Relaxed structures: CuGaAl

The outermost plane of Al on both faces of a (110) film of CuGaAl was replaced by Si, Zn or In. The film has 12 atoms in its cell. They relaxed, at the in-plane lattice that an earlier step gave it.

A (110) film of CuGaAl, about 8 Å thick, relaxed in PBEsol (Quantum ESPRESSO):
12
Lattice="5.7323 0 0 0 4.0534 0 0 0 19.08" pbc="T T F"
Ga 1.5 0 6.405
Cu 0.011 2.027 6.445
Al 4.239 0 6.486
Al 1.425 2.027 8.472
Ga 4.301 2.027 8.477
Cu 2.854 0 8.576
Cu 5.72 2.027 10.504
Ga 1.435 0 10.603
Al 4.291 0 10.608
Cu 2.877 0 12.635
Al 1.373 2.027 12.594
Ga 4.366 2.027 12.675

A (110) film of CuGaAl, about 8 Å thick, with Si for the outermost Al, relaxed in PBEsol (Quantum ESPRESSO):
12
Lattice="5.7323 0 0 0 4.0534 0 0 0 19.3132" pbc="T T F"
Ga 1.46 0 6.613
Cu 5.653 2.027 6.593
Si 4.279 0 6.705
Al 1.448 2.027 8.569
Ga 4.319 2.027 8.643
Cu 2.904 0 8.684
Cu 0.037 2.027 10.629
Ga 1.453 0 10.67
Al 4.314 0 10.745
Si 1.413 2.027 12.608
Cu 2.787 0 12.72
Ga 4.327 2.027 12.7

A (110) film of CuGaAl, about 8 Å thick, with Zn for the outermost Al, relaxed in PBEsol (Quantum ESPRESSO):
12
Lattice="5.7323 0 0 0 4.0534 0 0 0 19.3132" pbc="T T F"
Ga 1.396 0 6.663
Cu 0.053 2.027 6.661
Zn 4.388 0 6.79
Cu 2.814 0 8.642
Ga 4.257 2.027 8.616
Al 1.422 2.027 8.695
Al 4.289 0 10.618
Ga 1.391 0 10.697
Cu 5.68 2.027 10.671
Zn 1.522 2.027 12.523
Ga 4.263 2.027 12.65
Cu 2.919 0 12.652

A (110) film of CuGaAl, about 8 Å thick, with In for the outermost Al, relaxed in PBEsol (Quantum ESPRESSO):
12
Lattice="5.7323 0 0 0 4.0534 0 0 0 19.3132" pbc="T T F"
In 4.137 0 6.198
Cu 0.053 2.027 6.599
Ga 1.427 0 6.669
Al 1.482 2.027 8.624
Ga 4.326 2.027 8.603
Cu 2.906 0 8.695
Cu 0.04 2.027 10.618
Ga 1.46 0 10.71
Al 4.348 0 10.689
Ga 4.293 2.027 12.644
Cu 2.919 0 12.714
In 1.271 2.027 13.115
